Computed properties of SrPbZrRuO6 (I-4)

SrPbZrRuO6 was derived from Sr2ZrRuO6 (I4/m; itself made from SrRuO3 by substitution) by replacing 50% of the Sr by Pb in an ordered pattern.

Structure relaxed by PBEsol in the program VASP. Relaxed separately: the machine-learned potential MACE-MPA-0.

Computing times, on virtual CPUs of a shared server
Method | k-points | One run
PBEsol (VASP) | 7×7×7 | 3.4 min on 4 CPUs
revTPSS (VASP) | 7×7×7 | 5.6 min on 6 CPUs
MACE-MPA-0 | n/a | under 1 s on 1 CPU
One run is the wall time to compute the 10-atom cell from scratch, at fixed geometry with those k-points, plus any analysis of its bands, orbitals and charges, which differs between methods.

The density of states is a broadened average over interpolated bands, and can be 20% or more from the value at the Fermi level itself. PBEsol often misses the gap of magnetic compounds like this one. The spins were started parallel, and another order may lie lower.

The crystal is tetragonal (I-4). Its primitive cell in POSCAR format:
SrPbZrRuO6
1.0
-2.8243 2.8243 4.0474
2.8243 -2.8243 4.0474
2.8243 2.8243 -4.0474
O Pb Sr Zr Ru
6 1 1 1 1
Direct
0.2958 0.7829 0.0795
0.7837 0.7042 0.487
0.2171 0.2967 0.513
0.7033 0.2163 0.9205
0.256 0.256 0
0.744 0.744 0
0.75 0.25 0.5
0.25 0.75 0.5
0 0 0
0.5 0.5 0

Formation energy (eV/atom): PBEsol gives −2.247, MACE-MPA-0 gives −2.256
Spin moment per atom (μB): PBEsol gives 0.20
Volume per atom (Å³): PBEsol gives 12.91, MACE-MPA-0 gives 13.61
Density of states within 0.4 eV of E_F (states/eV per atom): PBEsol gives 0.31

It has no band gap in PBEsol, and the states at the Fermi level are mainly Ru d.

At 0 K, MACE-MPA-0 finds it unstable, with imaginary vibration at the zone centre (down to 48i cm⁻¹).